Relaxed structures: Sr2Pt3CuSn4

In Sr2Pt3CuSn4, every Cu atom was replaced by Li or Au. Each began in the structure of Sr2Pt3CuSn4, and the atoms and the lattice relaxed within its symmetry.

Sr2Pt3CuSn4 (P-4m2), unstable to distortion according to a learned potential, relaxed in PBEsol (VASP):
{"group": "P-4m2", "cell": {"a": 4.606, "c": 10.615}, "sites": [["Cu", "1b", 0.5, 0.5, 0], ["Pt", "1a", 0, 0, 0], ["Pt", "2g", 0, 0.5, 0.6291], ["Sn", "1c", 0.5, 0.5, 0.5], ["Sn", "1d", 0, 0, 0.5], ["Sn", "2g", 0, 0.5, 0.8775], ["Sr", "2g", 0, 0.5, 0.2436]]}

Sr2Pt3CuSn4 (P-4m2), unstable to distortion according to a learned potential, relaxed in SOGGA (VASP):
{"group": "P-4m2", "cell": {"a": 4.583, "c": 10.597}, "sites": [["Cu", "1b", 0.5, 0.5, 0], ["Pt", "1a", 0, 0, 0], ["Pt", "2g", 0, 0.5, 0.6293], ["Sn", "1c", 0.5, 0.5, 0.5], ["Sn", "1d", 0, 0, 0.5], ["Sn", "2g", 0, 0.5, 0.8772], ["Sr", "2g", 0, 0.5, 0.244]]}

Sr2Pt3LiSn4 (P-4m2), relaxed in PBEsol (VASP):
{"group": "P-4m2", "cell": {"a": 4.607, "c": 10.746}, "sites": [["Li", "1b", 0.5, 0.5, 0], ["Pt", "1a", 0, 0, 0], ["Pt", "2g", 0, 0.5, 0.6279], ["Sn", "1c", 0.5, 0.5, 0.5], ["Sn", "1d", 0, 0, 0.5], ["Sn", "2g", 0, 0.5, 0.8731], ["Sr", "2g", 0, 0.5, 0.2464]]}

Sr2Pt3LiSn4 (P-4m2), relaxed in SOGGA (VASP):
{"group": "P-4m2", "cell": {"a": 4.588, "c": 10.71}, "sites": [["Li", "1b", 0.5, 0.5, 0], ["Pt", "1a", 0, 0, 0], ["Pt", "2g", 0, 0.5, 0.628], ["Sn", "1c", 0.5, 0.5, 0.5], ["Sn", "1d", 0, 0, 0.5], ["Sn", "2g", 0, 0.5, 0.8731], ["Sr", "2g", 0, 0.5, 0.247]]}

Sr2Pt3AuSn4 (P-4m2), unstable to distortion according to a learned potential, relaxed in PBEsol (VASP):
{"group": "P-4m2", "cell": {"a": 4.654, "c": 10.665}, "sites": [["Au", "1b", 0.5, 0.5, 0], ["Pt", "1a", 0, 0, 0], ["Pt", "2g", 0, 0.5, 0.6247], ["Sn", "1c", 0.5, 0.5, 0.5], ["Sn", "1d", 0, 0, 0.5], ["Sn", "2g", 0, 0.5, 0.8706], ["Sr", "2g", 0, 0.5, 0.2469]]}

Sr2Pt3AuSn4 (P-4m2), unstable to distortion according to a learned potential, relaxed in SOGGA (VASP):
{"group": "P-4m2", "cell": {"a": 4.626, "c": 10.661}, "sites": [["Au", "1b", 0.5, 0.5, 0], ["Pt", "1a", 0, 0, 0], ["Pt", "2g", 0, 0.5, 0.6251], ["Sn", "1c", 0.5, 0.5, 0.5], ["Sn", "1d", 0, 0, 0.5], ["Sn", "2g", 0, 0.5, 0.8702], ["Sr", "2g", 0, 0.5, 0.2474]]}

Sr2Pt3LiSn4 (P-4m2), held on the lattice of Sr2Pt3CuSn4, relaxed in r2SCAN (VASP):
{"group": "P-4m2", "cell": {"a": 4.643, "c": 10.67}, "sites": [["Li", "1b", 0.5, 0.5, 0], ["Pt", "1a", 0, 0, 0], ["Pt", "2g", 0, 0.5, 0.6265], ["Sn", "1c", 0.5, 0.5, 0.5], ["Sn", "1d", 0, 0, 0.5], ["Sn", "2g", 0, 0.5, 0.8739], ["Sr", "2g", 0, 0.5, 0.2454]]}

Sr2Pt3LiSn4 (P-4m2), held on the lattice of Sr2Pt3CuSn4, relaxed in PBEsol (VASP):
{"group": "P-4m2", "cell": {"a": 4.606, "c": 10.615}, "sites": [["Li", "1b", 0.5, 0.5, 0], ["Pt", "1a", 0, 0, 0], ["Pt", "2g", 0, 0.5, 0.6275], ["Sn", "1c", 0.5, 0.5, 0.5], ["Sn", "1d", 0, 0, 0.5], ["Sn", "2g", 0, 0.5, 0.8739], ["Sr", "2g", 0, 0.5, 0.2461]]}

Sr2Pt3LiSn4 (P-4m2), held on the lattice of Sr2Pt3CuSn4, relaxed in SOGGA (VASP):
{"group": "P-4m2", "cell": {"a": 4.583, "c": 10.597}, "sites": [["Li", "1b", 0.5, 0.5, 0], ["Pt", "1a", 0, 0, 0], ["Pt", "2g", 0, 0.5, 0.6278], ["Sn", "1c", 0.5, 0.5, 0.5], ["Sn", "1d", 0, 0, 0.5], ["Sn", "2g", 0, 0.5, 0.8739], ["Sr", "2g", 0, 0.5, 0.2467]]}
